Relaxed structures: Sc4Pd2AgIn

Biaxial strain was applied to Sc4Pd2AgIn in the (11-20) plane. Positive strain is tensile. Indices refer to the conventional cell of the ordered crystal (R-3m). The atoms and the rest of the lattice relaxed, so that the only stress is the imposed one.

Sc4Pd2AgIn (R-3m), relaxed in PBEsol (VASP):
{"group": "R-3m", "cell": {"a": 4.746, "c": 23.329}, "sites": [["Ag", "3a", 0, 0, 0], ["In", "3b", 0, 0, 0.5], ["Pd", "6c", 0, 0, 0.2449], ["Sc", "6c", 0, 0, 0.121], ["Sc", "6c", 0, 0, 0.3721]]}

Sc4Pd2AgIn (R-3m), -1% biaxial strain in the (11-20) plane, relaxed in r2SCAN (VASP):
{"group": "C2/m", "cell": {"a": 8.22, "b": 4.843, "c": 8.244, "beta": 109.41}, "sites": [["Ag", "2a", 0, 0, 0], ["In", "2d", 0, 0.5, 0.5], ["Pd", "4i", 0.2483, 0, 0.7355], ["Sc", "4i", 0.1195, 0, 0.3636], ["Sc", "4i", 0.1277, 0.5, 0.8849]]}

Sc4Pd2AgIn (R-3m), -1% biaxial strain in the (11-20) plane, relaxed in PBEsol (VASP):
{"group": "C2/m", "cell": {"a": 8.138, "b": 4.794, "c": 8.162, "beta": 109.41}, "sites": [["Ag", "2a", 0, 0, 0], ["In", "2d", 0, 0.5, 0.5], ["Pd", "4i", 0.2481, 0, 0.7354], ["Sc", "4i", 0.1195, 0, 0.3636], ["Sc", "4i", 0.1277, 0.5, 0.8849]]}

Sc4Pd2AgIn (R-3m), -0.5% biaxial strain in the (11-20) plane, relaxed in r2SCAN (VASP):
{"group": "C2/m", "cell": {"a": 8.261, "b": 4.818, "c": 8.286, "beta": 109.41}, "sites": [["Ag", "2a", 0, 0, 0], ["In", "2d", 0, 0.5, 0.5], ["Pd", "4i", 0.2468, 0, 0.7354], ["Sc", "4i", 0.1203, 0, 0.3634], ["Sc", "4i", 0.1278, 0.5, 0.8843]]}

Sc4Pd2AgIn (R-3m), -0.5% biaxial strain in the (11-20) plane, relaxed in PBEsol (VASP):
{"group": "C2/m", "cell": {"a": 8.179, "b": 4.77, "c": 8.204, "beta": 109.41}, "sites": [["Ag", "2a", 0, 0, 0], ["In", "2d", 0, 0.5, 0.5], ["Pd", "4i", 0.2466, 0, 0.7351], ["Sc", "4i", 0.1203, 0, 0.3634], ["Sc", "4i", 0.1278, 0.5, 0.8844]]}

Sc4Pd2AgIn (R-3m), +0.5% biaxial strain in the (11-20) plane, relaxed in r2SCAN (VASP):
{"group": "C2/m", "cell": {"a": 8.344, "b": 4.768, "c": 8.369, "beta": 109.41}, "sites": [["Ag", "2a", 0, 0, 0], ["In", "2d", 0, 0.5, 0.5], ["Pd", "4i", 0.243, 0, 0.7349], ["Sc", "4i", 0.1219, 0, 0.3629], ["Sc", "4i", 0.1281, 0.5, 0.8832]]}

Sc4Pd2AgIn (R-3m), +0.5% biaxial strain in the (11-20) plane, relaxed in PBEsol (VASP):
{"group": "C2/m", "cell": {"a": 8.261, "b": 4.722, "c": 8.286, "beta": 109.41}, "sites": [["Ag", "2a", 0, 0, 0], ["In", "2d", 0, 0.5, 0.5], ["Pd", "4i", 0.243, 0, 0.7345], ["Sc", "4i", 0.1218, 0, 0.3628], ["Sc", "4i", 0.1281, 0.5, 0.8833]]}

Sc4Pd2AgIn (R-3m), +1% biaxial strain in the (11-20) plane, relaxed in r2SCAN (VASP):
{"group": "C2/m", "cell": {"a": 8.386, "b": 4.742, "c": 8.411, "beta": 109.41}, "sites": [["Ag", "2a", 0, 0, 0], ["In", "2d", 0, 0.5, 0.5], ["Pd", "4i", 0.2406, 0, 0.7346], ["Sc", "4i", 0.1227, 0, 0.3625], ["Sc", "4i", 0.1284, 0.5, 0.8827]]}

Sc4Pd2AgIn (R-3m), +1% biaxial strain in the (11-20) plane, relaxed in PBEsol (VASP):
{"group": "C2/m", "cell": {"a": 8.303, "b": 4.697, "c": 8.327, "beta": 109.41}, "sites": [["Ag", "2a", 0, 0, 0], ["In", "2d", 0, 0.5, 0.5], ["Pd", "4i", 0.2406, 0, 0.734], ["Sc", "4i", 0.1227, 0, 0.3625], ["Sc", "4i", 0.1284, 0.5, 0.8827]]}

Sc4Pd2AgIn (R-3m), +1% biaxial strain in the (11-20) plane, other dimensions held, relaxed in r2SCAN (VASP):
{"group": "C2/m", "cell": {"a": 8.386, "b": 4.793, "c": 8.411, "beta": 109.41}, "sites": [["Ag", "2a", 0, 0, 0], ["In", "2d", 0, 0.5, 0.5], ["Pd", "4i", 0.2428, 0, 0.7347], ["Sc", "4i", 0.1219, 0, 0.3629], ["Sc", "4i", 0.1281, 0.5, 0.8831]]}

Sc4Pd2AgIn (R-3m), +1% biaxial strain in the (11-20) plane, other dimensions held, relaxed in PBEsol (VASP):
{"group": "C2/m", "cell": {"a": 8.303, "b": 4.746, "c": 8.327, "beta": 109.41}, "sites": [["Ag", "2a", 0, 0, 0], ["In", "2d", 0, 0.5, 0.5], ["Pd", "4i", 0.2427, 0, 0.7342], ["Sc", "4i", 0.1219, 0, 0.3628], ["Sc", "4i", 0.1281, 0.5, 0.8832]]}
